Relaxed structures: Cu2O

A uniaxial stress strained Cu2O along [110]. Positive strain is tensile. The atoms and the rest of the lattice relaxed, so that the only stress is the imposed one.

Cu2O (Pn-3m), relaxed in MS0 (VASP):
{"group": "Pn-3m", "origin": 2, "cell": {"a": 4.265}, "sites": [["Cu", "4c", 0, 0, 0.5], ["O", "2a", 0.25, 0.25, 0.25]]}

Cu2O (Pn-3m), -3% uniaxial strain along [110], relaxed in r2SCAN (our DFT code):
{"group": "Cmme", "cell": {"a": 5.824, "b": 6.107, "c": 4.292}, "sites": [["Cu", "4d", 0, 0, 0.5], ["Cu", "4e", 0.25, 0.25, 0], ["O", "4g", 0, 0.25, 0.7394]]}

Cu2O (Pn-3m), -3% uniaxial strain along [110], relaxed in PBEsol (our DFT code):
{"group": "Cmme", "cell": {"a": 5.793, "b": 6.095, "c": 4.254}, "sites": [["Cu", "4d", 0, 0, 0.5], ["Cu", "4e", 0.25, 0.25, 0], ["O", "4g", 0, 0.25, 0.7382]]}

Cu2O (Pn-3m), -3% uniaxial strain along [110], relaxed in MS0 (VASP):
{"group": "Cmme", "cell": {"a": 5.85, "b": 6.173, "c": 4.277}, "sites": [["Cu", "4d", 0, 0, 0.5], ["Cu", "4e", 0.25, 0.25, 0], ["O", "4g", 0, 0.25, 0.7378]]}

Cu2O (Pn-3m), -1.5% uniaxial strain along [110], relaxed in r2SCAN (our DFT code):
{"group": "Cmme", "cell": {"a": 5.915, "b": 6.056, "c": 4.269}, "sites": [["Cu", "4d", 0, 0, 0.5], ["Cu", "4e", 0.25, 0.25, 0], ["O", "4g", 0, 0.25, 0.7446]]}

Cu2O (Pn-3m), -1.5% uniaxial strain along [110], relaxed in PBEsol (our DFT code):
{"group": "Cmme", "cell": {"a": 5.882, "b": 6.035, "c": 4.238}, "sites": [["Cu", "4d", 0, 0, 0.5], ["Cu", "4e", 0.25, 0.25, 0], ["O", "4g", 0, 0.25, 0.744]]}

Cu2O (Pn-3m), -1.5% uniaxial strain along [110], relaxed in MS0 (VASP):
{"group": "Cmme", "cell": {"a": 5.941, "b": 6.099, "c": 4.274}, "sites": [["Cu", "4d", 0, 0, 0.5], ["Cu", "4e", 0.25, 0.25, 0], ["O", "4g", 0, 0.25, 0.7441]]}

Cu2O (Pn-3m), +1.5% uniaxial strain along [110], relaxed in r2SCAN (our DFT code):
{"group": "Cmme", "cell": {"a": 5.953, "b": 6.095, "c": 4.222}, "sites": [["Cu", "4d", 0, 0, 0.5], ["Cu", "4e", 0.25, 0.25, 0], ["O", "4g", 0, 0.25, 0.7445]]}

Cu2O (Pn-3m), +1.5% uniaxial strain along [110], relaxed in PBEsol (our DFT code):
{"group": "Cmme", "cell": {"a": 5.909, "b": 6.061, "c": 4.205}, "sites": [["Cu", "4d", 0, 0, 0.5], ["Cu", "4e", 0.25, 0.25, 0], ["O", "4g", 0, 0.25, 0.7439]]}

Cu2O (Pn-3m), +1.5% uniaxial strain along [110], relaxed in MS0 (VASP):
{"group": "Cmme", "cell": {"a": 5.963, "b": 6.122, "c": 4.252}, "sites": [["Cu", "4d", 0, 0, 0.5], ["Cu", "4e", 0.25, 0.25, 0], ["O", "4g", 0, 0.25, 0.744]]}

Cu2O (Pn-3m), +3% uniaxial strain along [110], relaxed in r2SCAN (our DFT code):
{"group": "Cmme", "cell": {"a": 5.904, "b": 6.185, "c": 4.196}, "sites": [["Cu", "4d", 0, 0, 0.5], ["Cu", "4e", 0.25, 0.25, 0], ["O", "4g", 0, 0.25, 0.7389]]}

Cu2O (Pn-3m), +3% uniaxial strain along [110], relaxed in PBEsol (our DFT code):
{"group": "Cmme", "cell": {"a": 5.852, "b": 6.151, "c": 4.182}, "sites": [["Cu", "4d", 0, 0, 0.5], ["Cu", "4e", 0.25, 0.25, 0], ["O", "4g", 0, 0.25, 0.738]]}

Cu2O (Pn-3m), +3% uniaxial strain along [110], relaxed in MS0 (VASP):
{"group": "Cmme", "cell": {"a": 5.886, "b": 6.212, "c": 4.242}, "sites": [["Cu", "4d", 0, 0, 0.5], ["Cu", "4e", 0.25, 0.25, 0], ["O", "4g", 0, 0.25, 0.7375]]}

Cu2O (Pn-3m), +3% uniaxial strain along [110], other dimensions held, relaxed in r2SCAN (our DFT code):
{"group": "Cmme", "cell": {"a": 6.005, "b": 6.185, "c": 4.246}, "sites": [["Cu", "4d", 0, 0, 0.5], ["Cu", "4e", 0.25, 0.25, 0], ["O", "4g", 0, 0.25, 0.7433]]}

Cu2O (Pn-3m), +3% uniaxial strain along [110], other dimensions held, relaxed in PBEsol (our DFT code):
{"group": "Cmme", "cell": {"a": 5.972, "b": 6.151, "c": 4.223}, "sites": [["Cu", "4d", 0, 0, 0.5], ["Cu", "4e", 0.25, 0.25, 0], ["O", "4g", 0, 0.25, 0.7432]]}

Cu2O (Pn-3m), +3% uniaxial strain along [110], other dimensions held, relaxed in MS0 (VASP):
{"group": "Cmme", "cell": {"a": 6.031, "b": 6.212, "c": 4.265}, "sites": [["Cu", "4d", 0, 0, 0.5], ["Cu", "4e", 0.25, 0.25, 0], ["O", "4g", 0, 0.25, 0.7434]]}
